UPtCu4 (F-43m)

UPtCu4 was built from UPdCu4 (F-43m) by replacing Pd by Pt.

Method
Our DFT code relaxed the cell in r2SCAN, with our DFT code's soft PAW datasets, plane waves to 500 eV, Gaussian smearing of 0.02 eV. A copy was also relaxed with the hybrid HSE06 (VASP), PBEsol (our DFT code) and the machine-learned potential MACE-MPA-0.

Computing times, on virtual CPUs of a shared Intel Xeon server
Method | k-points | One run
r2SCAN (our DFT code) | 7×7×7 | 89 s on 2 CPUs
PBEsol (our DFT code) | 7×7×7 | 1.7 min on 1 CPU
revTPSS (VASP) | 7×7×7 | not given
r2SCAN0 (VASP) | 3×3×3 | not given
HSE06 (VASP) | 3×3×3 | not given
MACE-MPA-0 | n/a | under 1 s on 1 CPU
One run is the wall time to compute the 6-atom cell from scratch, at fixed geometry with those k-points, plus any analysis of its bands, orbitals and charges, which differs between methods. Semilocal runs correct the energies, forces and stresses of r2SCAN0 (VASP) and HSE06 (VASP) for a coarse k-mesh, and a single run's time leaves them out.

Spin-orbit coupling is left out of the properties listed below, though the crystal holds Pt. Spin-orbit coupling is left out of the properties listed below, though it is strong in a 5f shell. Spin-orbit coupling splits 5f bands by about 1 eV, so the gaps, masses and densities of states of a method without it are rough. The HSE06 k-mesh is coarse, which can put its gap about 0.05 eV off.

Structure
The crystal is cubic, F-43m (No. 216), with a = 6.968 Å. Its sites are Cu 16e (0.126, 0.126, 0.874); Pt 4b (0, 0, 1/2); U 4c (1/4, 1/4, 1/4).

Properties
Band gap (eV): r2SCAN gives 0.19, HSE06 gives 0.45, PBEsol gives 0.09
Formation energy (eV/atom): r2SCAN gives −0.164, HSE06 gives −0.166, PBEsol gives −0.134, MACE-MPA-0 gives −0.160
Volume per atom (Å³): r2SCAN gives 14.10, HSE06 gives 14.08, PBEsol gives 13.86, MACE-MPA-0 gives 14.68
Bulk modulus (GPa): r2SCAN gives 180, PBEsol gives 188, MACE-MPA-0 gives 138
Harmonic-mean electron mass (m_e): HSE06 gives 4.372
Harmonic-mean hole mass (m_e): HSE06 gives 2.02
Shear modulus (GPa): r2SCAN gives 70, PBEsol gives 73, MACE-MPA-0 gives 58
Debye temperature from elasticity (K): r2SCAN gives 315, PBEsol gives 321, MACE-MPA-0 gives 288

Stability
At 0 K, PBEsol finds no imaginary vibration at the zone centre.